Crystal record: RbSnF3 (Pm-3m)

This crystal was built from CsPbI3 (Pm-3m) by replacing I by F, then replacing Pb by Sn, then replacing Cs by Rb.

How was it computed?
Structure relaxed by PBEsol in the program ABINIT. Relaxed separately: the machine-learned potential SevenNet-l3i5, r2SCAN (GPAW) and PBE (GPAW).

Computing times, on virtual CPUs of a shared server
Method | k-points | One run
PBEsol (ABINIT) | 5×5×5 | not given
PBE (GPAW) | 5×5×5 | 48 s on 2 CPUs
r2SCAN (GPAW) | 5×5×5 | 57 s on 2 CPUs
SevenNet-l3i5 | n/a | under 1 s on 1 CPU
One run is the wall time to compute the 5-atom cell from scratch, at fixed geometry with those k-points, plus any analysis of its bands, orbitals and charges, which differs between methods.

A machine-learned potential finds that this structure, once disturbed, distorts and gains at least 61 meV per atom.

Where are the atoms?
data_RbSnF3
_symmetry_space_group_name_H-M 'Pm-3m'
_symmetry_Int_Tables_number 221
_cell_length_a 4.675
_cell_length_b 4.675
_cell_length_c 4.675
_cell_angle_alpha 90
_cell_angle_beta 90
_cell_angle_gamma 90
loop_
_atom_site_label
_atom_site_fract_x
_atom_site_fract_y
_atom_site_fract_z
F1 0 0 0.5
Rb1 0.5 0.5 0.5
Sn1 0 0 0

Sn has 6 F at 2.34 Å.

What does the calculation predict?
Property | PBEsol | SevenNet-l3i5 | r2SCAN | PBE
Band gap (eV) | 1.48 | n/a | 1.81 | 1.71
Formation energy (eV/atom) | −2.412 | −2.493 | n/a | −2.416
Volume per atom (Å³) | 20.44 | 21.29 | 20.59 | 21.19
Bulk modulus (GPa) | 45 | 44 | n/a | n/a
Harmonic-mean electron mass (m_e) | 0.364 | n/a | n/a | 0.398
Harmonic-mean hole mass (m_e) | 0.21 | n/a | n/a | 0.24
Shear modulus (GPa) | 15 | 17 | n/a | n/a
Debye temperature from elasticity (K) | 232 | 245 | n/a | n/a
Highest TO phonon at Γ (cm⁻¹) | 119 | 140 | n/a | 113

In PBEsol the gap is direct; the valence edge is mainly F p and Sn s; the conduction edge is mainly Sn p.

What is known of its stability?
At 0 K, PBEsol finds it unstable, with imaginary vibration at the zone centre (down to 187i cm⁻¹).